Crystal record: K2Hg3Si2S8 (C2)

This crystal was modelled from K2Hg3Ge2S8 (C2) by replacing Ge by Si.

How was it computed?
Quantum ESPRESSO relaxed the cell in PBEsol, with GBRV 1.5 ultrasoft PBEsol pseudopotentials, cutoffs of 60 Ry for the orbitals and 480 Ry for the density, and Gaussian smearing of 0.02 eV. That geometry also served for the hybrid PBE0@PBE (GPAW). A copy was also relaxed with the machine-learned potential PET-OMat-S.

Computing times, on virtual CPUs of a shared server
Method | k-points | One run
PBEsol (Quantum ESPRESSO) | 4×4×3 | 5.7 min on 8 CPUs
r2SCAN+D3(BJ) (VASP) | 4×4×3 | not given
PBE0@PBE (GPAW) | 2×2×2 | not given
PET-OMat-S | n/a | under 1 s on 1 CPU
One run is the wall time to compute the 15-atom cell from scratch, at fixed geometry with those k-points, plus any analysis of its bands, orbitals and charges, which differs between methods.

Spin-orbit coupling is left out of the properties listed below, though the crystal holds Hg. The formation energy's elemental references include the S8 molecule.

Where are the atoms?
data_K2Hg3Si2S8
_symmetry_space_group_name_H-M 'C2'
_symmetry_Int_Tables_number 5
_cell_length_a 9.523
_cell_length_b 8.263
_cell_length_c 9.578
_cell_angle_alpha 90
_cell_angle_beta 94.6
_cell_angle_gamma 90
loop_
_atom_site_label
_atom_site_fract_x
_atom_site_fract_y
_atom_site_fract_z
S1 0.2393 0.4789 0.0818
S2 0.0413 0.2012 0.2546
S3 0.4169 0.1883 0.2576
S4 0.2509 0.4772 0.4548
K1 0.2186 0.8469 0.2313
Si1 0.2333 0.3375 0.2716
Hg1 0 0.4782 0
Hg2 0 0.1565 0.5
Hg3 0 0.6412 0.5

What does the calculation predict?
Property | PBEsol | PBE0@PBE | PET-OMat-S
Band gap (eV) | 1.57 | 3.24 | n/a
Formation energy (eV/atom) | −0.704 | n/a | −0.675
Volume per atom (Å³) | 25.04 | n/a | 27.09
Bulk modulus (GPa) | n/a | n/a | 17

In PBEsol the gap is indirect; the valence edge is mainly S p; the conduction edge is mainly S p and Hg s.

What is known of its stability?
At 0 K, PET-OMat-S finds no imaginary vibration in a supercell of 60 atoms.